Relaxed structures: TaAl3

A uniaxial stress strained TaAl3 along [110]. Positive strain is tensile. The atoms and the rest of the lattice relaxed, so that the only stress is the imposed one.

TaAl3 (I4/mmm), -2% uniaxial strain along [110], relaxed in PBEsol:
{"group": "Fmmm", "cell": {"a": 5.307, "b": 5.425, "c": 8.533}, "sites": [["Al", "4b", 0, 0, 0.5], ["Al", "8f", 0.25, 0.25, 0.25], ["Ta", "4a", 0, 0, 0]]}

TaAl3 (I4/mmm), -1% uniaxial strain along [110], relaxed in PBEsol:
{"group": "Fmmm", "cell": {"a": 5.361, "b": 5.42, "c": 8.518}, "sites": [["Al", "4b", 0, 0, 0.5], ["Al", "8f", 0.25, 0.25, 0.25], ["Ta", "4a", 0, 0, 0]]}

TaAl3 (I4/mmm), +1% uniaxial strain along [110], relaxed in PBEsol:
{"group": "Fmmm", "cell": {"a": 5.41, "b": 5.469, "c": 8.487}, "sites": [["Al", "4b", 0, 0, 0.5], ["Al", "8f", 0.25, 0.25, 0.25], ["Ta", "4a", 0, 0, 0]]}

TaAl3 (I4/mmm), +2% uniaxial strain along [110], relaxed in PBEsol:
{"group": "Fmmm", "cell": {"a": 5.405, "b": 5.523, "c": 8.471}, "sites": [["Al", "4b", 0, 0, 0.5], ["Al", "8f", 0.25, 0.25, 0.25], ["Ta", "4a", 0, 0, 0]]}

TaAl3 (I4/mmm), +2% uniaxial strain along [110], other dimensions held, relaxed in PBEsol:
{"group": "Fmmm", "cell": {"a": 5.415, "b": 5.523, "c": 8.502}, "sites": [["Al", "4b", 0, 0, 0.5], ["Al", "8f", 0.25, 0.25, 0.25], ["Ta", "4a", 0, 0, 0]]}
